Computed properties of Ti2RuMo (Pmmm)

Ti2RuMo was derived from Ti2WMo (Pmmm; itself made from Mo by substitution) by replacing W by Ru.

Method
Structure relaxed by PBE in the program GPAW. Relaxed separately: the machine-learned potential MACE-MPA-0 and PBEsol (VASP).

Computing times, on virtual CPUs of a shared server
Method | k-points | One run
PBE (GPAW) | 12×8×8 | 4 min on 2 CPUs
PBEsol (VASP) | 12×8×8 | not given
MACE-MPA-0 | n/a | under 1 s on 1 CPU
One run is the wall time to compute the 4-atom cell from scratch, at fixed geometry with those k-points, plus any analysis of its bands, orbitals and charges, which differs between methods.

The density of states is a broadened average over interpolated bands, and can be 20% or more from the value at the Fermi level itself. The Fermi velocity is from interpolated bands, which at times puts it 10 to 20% too low.

Properties
Property | Method and value
Formation energy (eV/atom) | PBE gives −0.262, MACE-MPA-0 gives −0.278, PBEsol gives −0.276
Volume per atom (Å³) | PBE gives 15.30, MACE-MPA-0 gives 15.27, PBEsol gives 14.76
Bulk modulus (GPa) | MACE-MPA-0 gives 211
Density of states at E_F (states/eV per atom) | PBE gives 1.04, PBEsol gives 0.99
Highest phonon at Γ (cm⁻¹) | MACE-MPA-0 gives 263
Mean Fermi velocity (10⁵ m/s) | PBE gives 3.8, PBEsol gives 4.0

It has no band gap in PBE, and the states at the Fermi level are mainly Ti d and Mo d.

Stability
At 0 K, local-orbital revPBE in the program SIESTA finds no imaginary vibration at the zone centre.

Structure
The crystal is orthorhombic (Pmmm). Its primitive cell in POSCAR format:
Ti2RuMo
1.0
3.1043 0 0
0 4.2107 0
0 0 4.6832
Ti Mo Ru
2 1 1
Direct
0.5 0.5 0
0 0.5 0.5
0.5 0 0.5
0 0 0